Computed properties of Al3PO7 (R3m)

The starting structure is a calculated one, made by putting other elements into a structure from the Materials Project or the Crystallography Open Database and relaxing it with the learned potential PET-OMat.

We optimised the atoms and lattice with plane-wave HSE06 in VASP, keeping the symmetry. We then ran G0W0@PBE (VASP) on the result. For comparison we relaxed it with r2SCAN (VASP).

Computing times, on virtual CPUs of a shared Intel Xeon server
Method | k-points | One run
HSE06 (VASP) | 3×3×3 | 5.9 min on 1 CPU
r2SCAN (VASP) | 6×6×6 | 94 s on 1 CPU
LAK (VASP) | 6×6×6 | 1.7 min on 2 CPUs
LMBJ (VASP) | 6×6×6 | 2.4 min on 1 CPU
DSH (VASP) | 3×3×3 | 84 s on 6 CPUs
G0W0@PBE (VASP) | 4×4×4 | 34 min on 16 CPUs
evGW0@PBEsol (VASP) | 4×4×4 | 6.7 min on 16 CPUs
G0W0+BSE (VASP) | 6×6×6 | 11 min on 16 CPUs
One run is the wall time to compute the 11-atom cell from scratch, at fixed geometry with those k-points, plus any analysis of its bands, orbitals and charges, which differs between methods. One run of DSH (VASP) leaves out the run for its permittivity. Semilocal runs correct the energies, forces and stresses of HSE06 (VASP) for a coarse k-mesh, and a single run's time leaves them out. The time of a method with +BSE in its name includes its semilocal bands and screening, but not the run whose gap it borrows.

The G0W0@PBE gap is rough, as its basis and k-mesh aren't fully converged. The formation energy's elemental references include orthorhombic P. The HSE06 k-mesh is coarse, which can put its gap about 0.05 eV off.

{"space_group": "R3m (No. 160, hexagonal axes)", "abc_angstrom": [7.696, 7.696, 6.506], "angles": [90, 90, 120], "sites": [["O", "3a", 0, 0, 0.8257], ["O", "9b", 0.2538, 0.1269, 0.1057], ["O", "9b", 0.2166, 0.1083, 0.5206], ["Al", "9b", 0.1274, 0.2548, 0.0003], ["P", "3a", 0, 0, 0.5833]]}

At 0 K, PBEsol in the program VASP finds no imaginary vibration at the zone centre.

Property | HSE06 | G0W0@PBE | r2SCAN
Band gap (eV) | 7.46 | 8.33 | 6.32
Formation energy (eV/atom) | −2.976 | n/a | −3.112
Volume per atom (Å³) | 10.11 | n/a | 10.10
Bulk modulus (GPa) | 188 | n/a | 190
Harmonic-mean electron mass (m_e) | 0.430 | n/a | 0.435
Harmonic-mean hole mass (m_e) | 2.66 | n/a | 2.73

In HSE06 the gap is indirect; the conduction edge is mainly O s and Al s. The self-consistent evGW0@PBEsol in the program VASP gives a band gap of 8.51 eV. Excitons were added by the Bethe-Salpeter equation (G0W0+BSE, in VASP), on PBEsol bands moved rigidly to the gap of G0W0@PBE. In tests, such excitons' binding energies lay up to 35% above those of published calculations. The ions are held still. In a polar crystal their screening weakens the real binding, at times severalfold if it is well under 1 eV. The equation's k-mesh and limited bands can put its refractive index 5% off, or 10% near the absorption edge. Too narrow a borrowed gap puts the excitons too low by as much, and an index too high. In G0W0+BSE, the lowest direct exciton's binding energy is 0.69 eV and the mean refractive index at 589 nm is 1.68. The binding energy counts from the smallest direct gap, and that exciton is dark or weak.